Orthorhombic Ba3MgSi8 from first principles

Ba3MgSi8 was derived from Ba3SrSi8 (Cmmm; itself made from BaSi2 by substitution) by replacing Sr by Mg.

Method
We optimised the atoms and lattice with plane-wave PBEsol in VASP, keeping the symmetry. For comparison we relaxed it with the machine-learned potential SevenNet-l3i5.

Computing times, on virtual CPUs of a shared server
Method | k-points | One run
PBEsol (VASP) | 5×5×4 | 77 s on 6 CPUs
SevenNet-l3i5 | n/a | under 1 s on 1 CPU
One run is the wall time to compute the 12-atom cell from scratch, at fixed geometry with those k-points, plus any analysis of its bands, orbitals and charges, which differs between methods.

A machine-learned potential finds that this structure, once disturbed, distorts and gains at least 51 meV per atom. The density of states is a broadened average over interpolated bands, and can be 20% or more from the value at the Fermi level itself.

Properties
Property | Method and value
Formation energy (eV/atom) | PBEsol gives −0.202, SevenNet-l3i5 gives −0.195
Volume per atom (Å³) | PBEsol gives 23.40, SevenNet-l3i5 gives 24.49
Density of states within 0.4 eV of E_F (states/eV per atom) | PBEsol gives 0.52

It has no band gap in PBEsol, and the states at the Fermi level are mainly Si p, Ba d and Si s.

Stability
At 0 K, SevenNet-l3i5 finds it unstable, with imaginary vibration at the zone centre (down to 111i cm⁻¹).

Structure
The crystal is orthorhombic (Cmmm). Its primitive cell in extended XYZ format, in Å:
12
Lattice="-6.473 -0.0395 0 1.0115 -6.3936 0 0 0 6.7786" pbc="T T T"
Si -3.236 -0.02 1.155
Si -4.513 -1.703 2.2
Si 0.506 -3.197 1.155
Si -0.948 -4.73 2.2
Si -0.948 -4.73 4.579
Si -3.236 -0.02 5.624
Si -4.513 -1.703 4.579
Si 0.506 -3.197 5.624
Mg -2.731 -3.217 0
Ba 0 0 0
Ba -4.111 -4.842 3.389
Ba -1.351 -1.591 3.389